Crystal record: WMoSSe3 (P21/m)

The starting structure is that of MoSe2 (P6_3/mmc), with 1/2 of the Mo replaced by W and 1/4 of the Se replaced by S in one ordered arrangement.

We optimised the atoms and lattice with plane-wave r2SCAN+D3(BJ) in VASP, keeping the symmetry. We then ran the hybrid HSE06@PBE (GPAW) on the result. For comparison we relaxed it with rev-vdW-DF2 (VASP).

Computing times, on virtual CPUs of a shared Intel Xeon server
Method | k-points | One run
r2SCAN+D3(BJ) (VASP) | 5×8×2 | not given
r2SCAN+D3(BJ) (GPAW) | 5×8×2 | 4.4 min on 8 CPUs
rev-vdW-DF2 (VASP) | 5×8×2 | not given
GLLB-SC (GPAW) | 5×8×2 | 2.2 min on 8 CPUs
HSE06@PBE (GPAW) | 3×5×1 | 2 min on 2 CPUs
One run is the wall time to compute the 12-atom cell from scratch, at fixed geometry with those k-points, plus any analysis of its bands, orbitals and charges, which differs between methods.

Spin-orbit coupling is left out of the properties listed below, though the crystal holds W. The formation energy's elemental references include the S8 molecule.

The crystal is monoclinic (P21/m). Its primitive cell in POSCAR format:
WMoSSe3
1.0
5.6574 0 0.022
0 3.269 0
0.0514 0 12.9201
S Se Mo W
2 6 2 2
Direct
0.9098 0.25 0.3711
0.0902 0.75 0.6289
0.0854 0.75 0.8774
0.9146 0.25 0.1226
0.5857 0.25 0.8744
0.4088 0.75 0.3833
0.5912 0.25 0.6167
0.4143 0.75 0.1256
0.9257 0.25 0.7463
0.0743 0.75 0.2537
0.4167 0.75 0.7457
0.5833 0.25 0.2543

Band gap (eV): r2SCAN+D3(BJ) gives 0.99, HSE06@PBE gives 1.32, rev-vdW-DF2 gives 0.83
Formation energy (eV/atom): r2SCAN+D3(BJ) gives −0.764, rev-vdW-DF2 gives −0.710
Volume per atom (Å³): r2SCAN+D3(BJ) gives 19.91, rev-vdW-DF2 gives 19.96
Harmonic-mean hole mass (m_e): r2SCAN+D3(BJ) gives 0.85, rev-vdW-DF2 gives 0.94

In r2SCAN+D3(BJ) the gap is indirect; the valence edge is mainly Mo d and W d.

At 0 K, the machine-learned potential PET-OMat-S+D3(BJ) finds no imaginary vibration in a supercell of 24 atoms.